Relaxed structures: ZrGa2Al3

Films of ZrGa2Al3 with (001) faces were cut to different thicknesses. Each has the bulk's composition, and bare surfaces. Indices refer to the conventional cell of the ordered crystal (C2/c). The in-plane lattice was held at the bulk's, and all atoms relaxed.

ZrGa2Al3 (C2/c), relaxed in PBEsol:
{"group": "C2/c", "cell": {"a": 5.569, "b": 9.291, "c": 7.797, "beta": 90.54}, "sites": [["Al", "4e", 0, 0.382, 0.25], ["Al", "8f", 0.2467, 0.1252, 0.4147], ["Ga", "8f", 0.2455, 0.3758, 0.918], ["Zr", "4e", 0, 0.1347, 0.75]]}

ZrGa2Al3 (C2/c), relaxed in r2SCAN+SOC:
{"group": "C2/c", "cell": {"a": 5.603, "b": 9.3, "c": 7.8, "beta": 90.43}, "sites": [["Al", "4e", 0, 0.3838, 0.25], ["Al", "8f", 0.2497, 0.1259, 0.4149], ["Ga", "8f", 0.2443, 0.3754, 0.9177], ["Zr", "4e", 0, 0.1319, 0.75]]}

The (001) surface of ZrGa2Al3 (C2/c), 3.9 Å film, relaxed in r2SCAN:
6
Lattice="5.4289 0.0117 0 -2.5483 4.7936 0 0 0 15.617" pbc="T T F"
Al -0.244 1.842 6.531
Ga 1.196 4.245 6.529
Al 2.471 1.848 7.808
Zr -1.518 4.239 7.808
Ga -0.244 1.842 9.088
Al 1.196 4.245 9.086

The (001) surface of ZrGa2Al3 (C2/c), 3.9 Å film, relaxed in PBEsol:
6
Lattice="5.4159 -0.0002 0 -2.5528 4.7766 0 0 0 15.617" pbc="T T F"
Al -0.247 1.834 6.53
Ga 1.184 4.222 6.535
Al 2.461 1.834 7.808
Zr -1.524 4.222 7.808
Ga -0.247 1.834 9.082
Al 1.184 4.222 9.087

The (001) surface of ZrGa2Al3 (C2/c), 3.9 Å film, relaxed in r2SCAN+SOC:
6
Lattice="5.4283 0.0123 0 -2.5475 4.7934 0 0 0 15.617" pbc="T T F"
Al -0.244 1.842 6.53
Ga 1.197 4.245 6.528
Al 2.471 1.848 7.808
Zr -1.517 4.239 7.808
Ga -0.244 1.842 9.089
Al 1.197 4.245 9.087

The (001) surface of ZrGa2Al3 (C2/c), 7.8 Å film, relaxed in r2SCAN:
12
Lattice="5.4289 0.0117 0 -2.5483 4.7936 0 0 0 19.5139" pbc="T T F"
Al -0.39 1.827 6.534
Ga 1.063 4.246 6.718
Al 2.324 1.834 7.212
Zr -1.636 4.22 7.833
Ga -0.543 1.683 9.041
Al 1.077 3.922 9.346
Al 1.877 1.007 10.167
Ga 3.498 3.246 10.473
Zr 4.591 0.709 11.681
Al 0.631 3.095 12.302
Ga 1.892 0.683 12.796
Al 3.345 3.102 12.98

The (001) surface of ZrGa2Al3 (C2/c), 7.8 Å film, relaxed in PBEsol:
12
Lattice="5.4159 -0.0002 0 -2.5528 4.7766 0 0 0 19.5139" pbc="T T F"
Al -0.38 1.821 6.539
Ga 1.06 4.223 6.739
Al 2.325 1.815 7.248
Zr -1.633 4.198 7.835
Ga -0.57 1.653 9.04
Al 1.063 3.886 9.361
Al 1.874 1.014 10.153
Ga 3.506 3.247 10.473
Zr 4.57 0.701 11.679
Al 0.611 3.084 12.266
Ga 1.876 0.676 12.775
Al 3.317 3.079 12.975

The (001) surface of ZrGa2Al3 (C2/c), 7.8 Å film, relaxed in r2SCAN+SOC:
12
Lattice="5.4283 0.0123 0 -2.5475 4.7934 0 0 0 19.5139" pbc="T T F"
Al -0.392 1.827 6.534
Ga 1.062 4.247 6.719
Al 2.323 1.835 7.214
Zr -1.637 4.221 7.834
Ga -0.543 1.684 9.041
Al 1.077 3.921 9.348
Al 1.878 1.009 10.166
Ga 3.498 3.245 10.473
Zr 4.592 0.709 11.68
Al 0.632 3.094 12.3
Ga 1.893 0.683 12.795
Al 3.347 3.103 12.98

The (001) surface of ZrGa2Al3 (C2/c), 11.7 Å film, relaxed in r2SCAN:
18
Lattice="5.4289 0.0117 0 -2.5483 4.7936 0 0 0 23.4107" pbc="T T F"
Al -0.3 1.873 6.601
Ga 1.152 4.31 6.605
Al 2.418 1.88 7.269
Zr -1.547 4.265 7.89
Ga -0.286 1.848 9.143
Al 1.187 4.149 9.161
Al 1.866 0.764 10.35
Ga 3.285 3.071 10.444
Zr 4.533 0.654 11.705
Al 0.595 3.014 11.705
Ga 1.813 0.615 12.966
Al 3.179 2.954 13.061
Al -0.127 1.957 14.25
Ga 1.208 4.341 14.268
Zr -1.517 4.315 15.521
Al 2.454 1.941 16.141
Ga -0.285 1.913 16.806
Al 1.18 4.342 16.81

The (001) surface of ZrGa2Al3 (C2/c), 11.7 Å film, relaxed in PBEsol:
18
Lattice="5.4159 -0.0002 0 -2.5528 4.7766 0 0 0 23.4107" pbc="T T F"
Al -0.292 1.859 6.603
Ga 1.148 4.275 6.61
Al 2.42 1.853 7.34
Zr -1.547 4.237 7.898
Ga -0.317 1.824 9.14
Al 1.175 4.125 9.163
Al 1.854 0.769 10.338
Ga 3.275 3.067 10.456
Zr 4.509 0.648 11.705
Al 0.562 3.014 11.705
Ga 1.794 0.596 12.955
Al 3.151 2.933 13.072
Al -0.129 1.95 14.248
Ga 1.197 4.35 14.27
Zr -1.511 4.297 15.513
Al 2.462 1.923 16.071
Ga -0.275 1.903 16.801
Al 1.178 4.312 16.807

The (001) surface of ZrGa2Al3 (C2/c), 11.7 Å film, relaxed in r2SCAN+SOC:
18
Lattice="5.4283 0.0123 0 -2.5475 4.7934 0 0 0 23.4107" pbc="T T F"
Al -0.3 1.873 6.601
Ga 1.153 4.31 6.604
Al 2.418 1.881 7.269
Zr -1.547 4.265 7.89
Ga -0.285 1.849 9.143
Al 1.188 4.149 9.16
Al 1.865 0.764 10.35
Ga 3.285 3.071 10.444
Zr 4.533 0.654 11.705
Al 0.595 3.015 11.705
Ga 1.813 0.616 12.967
Al 3.179 2.955 13.06
Al -0.126 1.957 14.251
Ga 1.209 4.341 14.268
Zr -1.517 4.314 15.521
Al 2.454 1.941 16.142
Ga -0.285 1.912 16.807
Al 1.18 4.342 16.81

The (001) surface of ZrGa2Al3 (C2/c), 15.6 Å film, relaxed in r2SCAN:
24
Lattice="5.4289 0.0117 0 -2.5483 4.7936 0 0 0 27.3076" pbc="T T F"
Al -0.558 2.049 6.595
Ga 0.894 4.492 6.591
Al 2.157 2.061 7.272
Zr -1.805 4.437 7.93
Ga -0.51 2.016 9.136
Al 0.94 4.318 9.148
Al 1.629 0.887 10.394
Ga 3.036 3.191 10.427
Zr 4.339 0.78 11.672
Al 0.459 3.106 11.766
Ga 1.757 0.707 13.007
Al 3.203 3.123 13.016
Al -0.211 1.867 14.292
Ga 1.235 4.284 14.3
Al 2.533 1.885 15.542
Zr -1.347 4.211 15.636
Ga -0.045 1.8 16.881
Al 1.363 4.104 16.914
Al 2.052 0.673 18.16
Ga 3.502 2.975 18.171
Zr 4.796 0.554 19.377
Al 0.835 2.93 20.035
Ga 2.097 0.499 20.716
Al 3.549 2.942 20.713

The (001) surface of ZrGa2Al3 (C2/c), 15.6 Å film, relaxed in PBEsol:
24
Lattice="5.4159 -0.0002 0 -2.5528 4.7766 0 0 0 27.3076" pbc="T T F"
Al -0.546 2.034 6.601
Ga 0.894 4.456 6.597
Al 2.166 2.032 7.349
Zr -1.8 4.41 7.941
Ga -0.524 1.99 9.138
Al 0.935 4.295 9.149
Al 1.622 0.88 10.393
Ga 3.033 3.181 10.433
Zr 4.322 0.767 11.675
Al 0.433 3.099 11.754
Ga 1.752 0.696 13.009
Al 3.184 3.103 13.02
Al -0.21 1.858 14.288
Ga 1.221 4.265 14.299
Al 2.541 1.862 15.554
Zr -1.348 4.193 15.633
Ga -0.06 1.78 16.875
Al 1.351 4.081 16.915
Al 2.039 0.666 18.159
Ga 3.498 2.971 18.17
Zr 4.774 0.551 19.366
Al 0.808 2.929 19.959
Ga 2.08 0.504 20.711
Al 3.52 2.926 20.706

The (001) surface of ZrGa2Al3 (C2/c), 15.6 Å film, relaxed in r2SCAN+SOC:
24
Lattice="5.4283 0.0123 0 -2.5475 4.7934 0 0 0 27.3076" pbc="T T F"
Al -0.559 2.049 6.596
Ga 0.893 4.491 6.593
Al 2.156 2.061 7.276
Zr -1.806 4.437 7.931
Ga -0.51 2.014 9.137
Al 0.94 4.315 9.148
Al 1.63 0.888 10.394
Ga 3.037 3.192 10.427
Zr 4.341 0.779 11.672
Al 0.459 3.106 11.768
Ga 1.757 0.708 13.008
Al 3.204 3.124 13.015
Al -0.212 1.867 14.293
Ga 1.235 4.283 14.3
Al 2.533 1.886 15.54
Zr -1.349 4.213 15.636
Ga -0.045 1.8 16.881
Al 1.362 4.103 16.914
Al 2.052 0.676 18.159
Ga 3.502 2.977 18.171
Zr 4.798 0.555 19.376
Al 0.836 2.93 20.031
Ga 2.099 0.5 20.715
Al 3.551 2.943 20.712
